Monoclinic SrCoSn2O6 from first principles

The starting structure is that of CaMnGe2O6 (C2/c), with Mn replaced by Co, Ca replaced by Sr, and Ge replaced by Sn.

VASP relaxed the atoms and the lattice in PBE+U, with PBE PAW potentials (O, Co, Sr_sv, Sn_d), a 520 eV cutoff, Gaussian smearing of 0.05 eV, U = 3.32 eV on Co d and 3×3×4 k-points along the computed cell's own vectors. r2SCAN was run once at that geometry, with no U, from the same starting spins. The spins are collinear and spin–orbit coupling is left out, so no moment has an orbital part. An atom's moment is the part within a sphere round it, so the atoms' moments needn't add up to the cell's. In a test, such moments on V to Ni lay typically 0.2 to 0.4 μB from measured ordered moments. In a test, a search of spin orders like the one below ended with antiparallel spins for three in four known antiferromagnets, and with parallel ones for seven in eight ferromagnets.

Computing times, on virtual CPUs of a shared server
Method | k-points | Work | Runs | Total CPU time
PBE+U (VASP) | 3×3×4 | 1 cell of 20 atoms, relaxed | 4 | 69 min
r2SCAN (VASP) | 3×3×4 | 1 cell of 20 atoms, fixed geometry | 1 | 39 min
A total includes any relaxation, mostly from another method's geometry, and further runs for band edges, spin states, other properties or references, whose cells and meshes can differ.

The atoms moved far, or the cell changed much in shape, as it relaxed. So its bonds may not be those of the starting structure. The PBE+U formation energy is against the pure elements, each relaxed by the same method but with no U on Co. It includes the fitted corrections of Wang et al. (2021) that the Materials Project uses: −0.687 eV for each O and −1.638 eV for each Co. In a test on known compounds, such values lay typically 0.05 eV per atom from measured enthalpies, and over 0.18 in one case of ten. It doesn't show whether the crystal is stable against other compounds.

Property | Method and value
Net spin moment of the 20-atom cell | PBE+U gives 6.00 μB, r2SCAN gives 6.00 μB
Formation energy | PBE+U gives −2.145 eV/atom
Volume | PBE+U gives 13.77 Å³ per atom

In PBE+U the state given has parallel spins, and a gap at the computed k-points. Its spins started with sizes of 4 μB on Co. The crystal was first relaxed from a start with parallel spins, and one other pattern of signs was then tried at that geometry. The first state is the one given. The other had antiparallel spins that cancel, and lay within 1 meV per atom of Co of it, above or below. So small a difference leaves the true order open. The relaxation kept the symmetry of the atoms and their starting spins. Any distortions of under 0.02 Å were then averaged out.

The crystal is monoclinic (C2/c). Its 20-atom cell in JSON:
{"lattice_angstrom": [[5.3385, -4.6425, 0.9277], [5.3385, 4.6425, 0.9277], [-0.4579, 0.0, 5.476]], "species": ["O", "O", "O", "O", "O", "O", "O", "O", "O", "O", "O", "O", "Co", "Co", "Sr", "Sr", "Sn", "Sn", "Sn", "Sn"], "fractional": [[0.6623, 0.6146, 0.9215], [0.3854, 0.3377, 0.5785], [0.3377, 0.3854, 0.0785], [0.6146, 0.6623, 0.4215], [0.9019, 0.362, 0.5787], [0.638, 0.0981, 0.9213], [0.0981, 0.638, 0.4213], [0.362, 0.9019, 0.0787], [0.8152, 0.9481, 0.411], [0.0519, 0.1848, 0.089], [0.1848, 0.0519, 0.589], [0.9481, 0.8152, 0.911], [0.9089, 0.0911, 0.75], [0.0911, 0.9089, 0.25], [0.6659, 0.3341, 0.25], [0.3341, 0.6659, 0.75], [0.6654, 0.8441, 0.1308], [0.1559, 0.3346, 0.3692], [0.3346, 0.1559, 0.8692], [0.8441, 0.6654, 0.6308]]}

Spin moments in μB, in the same order of atoms:
PBE+U: 0.01 0.01 0.01 0.01 0.03 0.03 0.03 0.03 0.06 0.06 0.06 0.06 2.72 2.72 0.00 0.00 0.01 0.01 0.01 0.01
r2SCAN: 0.01 0.01 0.01 0.01 0.04 0.04 0.04 0.04 0.07 0.07 0.07 0.07 2.68 2.68 0.00 0.00 0.01 0.01 0.01 0.01